Relaxed structures: WSiC2

Shear strain was applied to WSiC2 between [11-20] and [0001]. The strain is the decrease of the right angle between them, in hundredths of a radian. Indices refer to the conventional cell of the ordered crystal (P3m1). Only the atoms relaxed in the strained cells.

WSiC2 (P3m1), relaxed in PBEsol (VASP):
{"group": "P3m1", "cell": {"a": 3.098, "c": 22.029}, "sites": [["C", "1a", 0, 0, 0.0701], ["C", "1a", 0, 0, 0.614], ["C", "1b", "1/3", "2/3", 0.3403], ["C", "1b", "1/3", "2/3", 0.7284], ["C", "1b", "1/3", "2/3", 0.9568], ["C", "1c", "2/3", "1/3", 0.2045], ["C", "1c", "2/3", "1/3", 0.4758], ["C", "1c", "2/3", "1/3", 0.8429], ["Si", "1a", 0, 0, 0.9842], ["Si", "1b", "1/3", "2/3", 0.6417], ["Si", "1b", "1/3", "2/3", 0.8703], ["Si", "1c", "2/3", "1/3", 0.7561], ["W", "1a", 0, 0, 0.519], ["W", "1b", "1/3", "2/3", 0.2492], ["W", "1c", "2/3", "1/3", 0.1143], ["W", "1c", "2/3", "1/3", 0.3843]]}

WSiC2 (P3m1), +1.12% shear strain between [11-20] and [0001], relaxed in PBEsol (VASP):
16
Lattice="1.5491 0.0087 2.6831 1.5491 0.0087 -2.6831 0.1235 22.0292 0" pbc="T T T"
W 1.538 5.5 -0.897
C 1.624 7.504 -0.898
Si 1.659 14.143 -0.893
C 1.655 16.055 -0.893
Si 1.644 19.18 -0.893
C 1.639 21.087 -0.893
C 3.056 1.562 0.001
W 0.119 11.433 0
C 0.112 13.526 0.001
Si 3.185 21.699 0.001
W 1.506 2.527 0.895
C 1.537 4.515 0.891
W 1.615 8.474 0.891
C 1.676 10.489 0.895
Si 1.652 16.665 0.896
C 1.647 18.577 0.896

WSiC2 (P3m1), +2.25% shear strain between [11-20] and [0001], relaxed in PBEsol (VASP):
16
Lattice="1.5491 0.0174 2.6831 1.5491 0.0174 -2.6831 0.2482 22.0292 0" pbc="T T T"
W 1.375 5.532 -0.995
C 1.701 7.507 -0.902
Si 1.82 14.145 -0.858
C 1.801 16.058 -0.866
Si 1.762 19.188 -0.881
C 1.737 21.097 -0.891
C 2.995 1.585 -0.015
C 0.278 13.519 0.037
Si 3.279 21.72 0.003
W 0.307 11.421 0.051
C 1.351 4.535 0.781
W 1.427 2.545 0.869
W 1.673 8.481 0.88
Si 1.793 16.671 0.921
C 1.769 18.584 0.91
C 1.888 10.491 0.956
